Computed properties of Si4Ge2CSn (Cm)

Si4Ge2CSn was modelled from Si4Ge3Sn (P3m1; itself made from Ge by substitution) by replacing 33.3% of the Ge by C in an ordered pattern.

Structure relaxed by PBE in a DFT program. Relaxed separately: the machine-learned potential MACE-MPA-0.

Computing times, on virtual CPUs of a shared Intel Xeon (Granite Rapids) server
Method | k-points | One run
PBE | 7×7×7 | 5.1 min on 4 CPUs
MACE-MPA-0 | n/a | under 1 s on 1 CPU
One run is the wall time to compute the 16-atom cell from scratch, at fixed geometry with those k-points, plus any analysis of its bands, orbitals and charges, which differs between methods.

The formation energy's elemental references include diamond-cubic C.

Property | Method and value
Formation energy (eV/atom) | PBE gives 0.275, MACE-MPA-0 gives 0.260
Volume per atom (Å³) | PBE gives 19.96, MACE-MPA-0 gives 20.06
Bulk modulus (GPa) | MACE-MPA-0 gives 75

It has no band gap in PBE.

At 0 K, MACE-MPA-0 finds no imaginary vibration in a supercell of 64 atoms. In PBE it is unstable against its elements.

The crystal is monoclinic (Cm). Its primitive cell in extended XYZ format, in Å:
16
Lattice="-1.902 -3.2944 0 5.7632 -3.3274 0.0002 -3.8322 0.0162 12.6127" pbc="T T T"
Si 1.9 -3.293 7.528
Si -1.889 -3.302 7.802
Si 1.883 -3.284 1.251
Si -1.84 -3.33 0.76
Si 1.881 -5.478 8.393
Si 0.073 -2.238 8.537
Si -4.036 -2.062 10.801
Si 0.298 -2.368 10.889
C 1.963 -3.33 11.433
C -0.051 -4.363 4.172
Ge -1.901 -3.295 11.49
Ge 3.859 -4.424 4.03
Ge -0.053 -4.362 2.117
Ge 3.895 -4.445 1.611
Sn 1.746 -3.204 4.897
Sn -1.733 -3.392 5.192